Computed properties of SrCaCd2Sn2 (P3m1)

This crystal was modelled from SrCaZn2Sn2 (P3m1) by replacing Zn by Cd.

Method
The geometry is from PBEsol (420 eV cutoff) under symmetry constraints. Values from the hybrid HSE06 and the machine-learned potential PET-OMAD-S follow a separate relaxation.

Computing times, on virtual CPUs of a shared Intel Xeon server
Method | k-points | One run
PBEsol | 10×10×5 | 88 s on 1 CPU
r2SCAN | 10×10×5 | 86 s on 1 CPU
HSE06 | 8×8×4 | 92 s on 6 CPUs
PET-OMAD-S | n/a | under 1 s on 1 CPU
One run is the wall time to compute the 6-atom cell from scratch, at fixed geometry with those k-points, plus any analysis of its bands, orbitals and charges, which differs between methods.

HSE06 tends to make a metal's bands too wide and its moments too large, so a GGA is often nearer to measurement. The density of states is a broadened average over interpolated bands, and can be 20% or more from the value at the Fermi level itself.

Structure
data_SrCaCd2Sn2
_symmetry_space_group_name_H-M 'P3m1'
_symmetry_Int_Tables_number 156
_cell_length_a 4.875
_cell_length_b 4.875
_cell_length_c 7.806
_cell_angle_alpha 90
_cell_angle_beta 90
_cell_angle_gamma 120
loop_
_atom_site_label
_atom_site_fract_x
_atom_site_fract_y
_atom_site_fract_z
Ca1 0 0 0.5024
Cd1 0.3333 0.6667 0.3119
Cd2 0.6667 0.3333 0.7925
Sr1 0 0 0.0042
Sn1 0.3333 0.6667 0.706
Sn2 0.6667 0.3333 0.2196

Properties
Formation energy (eV/atom): PBEsol gives −0.575, HSE06 gives −0.569, PET-OMAD-S gives −0.574
Volume per atom (Å³): PBEsol gives 26.77, HSE06 gives 27.99, PET-OMAD-S gives 26.71
Bulk modulus (GPa): PBEsol gives 46, HSE06 gives 43, PET-OMAD-S gives 44
Density of states at E_F (states/eV per atom): PBEsol gives 0.12, HSE06 gives 0.06
Shear modulus (GPa): PBEsol gives 32, HSE06 gives 32, PET-OMAD-S gives 30
Debye temperature from elasticity (K): PBEsol gives 252, HSE06 gives 253, PET-OMAD-S gives 246

It has no band gap in PBEsol. It has none in HSE06 either.

Stability
At 0 K, PBEsol finds no imaginary vibration at the zone centre.